Trigonal BaPbCl6 from first principles

This crystal was built from BaPbF6 (R-3m) by replacing F by Cl.

How was it computed?
We optimised the atoms and lattice with plane-wave PBEsol in VASP, keeping the symmetry. We then ran the hybrid HSE06 (VASP) and SCAN (VASP) on the result.

Computing times, on virtual CPUs of a shared server
Method | k-points | One run
PBEsol (VASP) | 4×4×4 | 88 s on 1 CPU
SCAN (VASP) | 4×4×4 | 3.5 min on 1 CPU
HSE06 (VASP) | 2×2×2 | 4 min on 1 CPU
One run is the wall time to compute the 8-atom cell from scratch, at fixed geometry with those k-points, plus any analysis of its bands, orbitals and charges, which differs between methods.

A machine-learned potential finds that this structure, once disturbed, distorts and gains at least 23 meV per atom. Spin-orbit coupling is left out of the properties listed below, though the crystal holds Pb.

Where are the atoms?
{"space_group": "R-3m (No. 166, hexagonal axes)", "abc_angstrom": [9.577, 9.577, 8.505], "angles": [90, 90, 120], "sites": [["Cl", "18h", 0.1199, 0.2397, 0.1863], ["Ba", "3b", 0, 0, 0.5], ["Pb", "3a", 0, 0, 0]]}

Pb has 6 Cl at 2.54 Å.

What is known of its stability?
At 0 K, PBEsol finds it unstable against strain.

What does the calculation predict?
Band gap (eV): PBEsol gives 0.39, HSE06 gives 1.51, SCAN gives 0.68
Formation energy (eV/atom): PBEsol gives −1.361
Volume per atom (Å³): PBEsol gives 28.14
Harmonic-mean electron mass (m_e): PBEsol gives 0.223, SCAN gives 0.246
Harmonic-mean hole mass (m_e): PBEsol gives 1.58, SCAN gives 1.59
Highest TO phonon at Γ (cm⁻¹): PBEsol gives 269

In PBEsol the gap is direct; the valence edge is mainly Cl p; the conduction edge is mainly Cl p and Pb s. Local-orbital WC in the program SIESTA disagrees on the band gap, giving 0.00 eV. The machine-learned potential SevenNet-0 has no result, as it relaxes the crystal to another structure.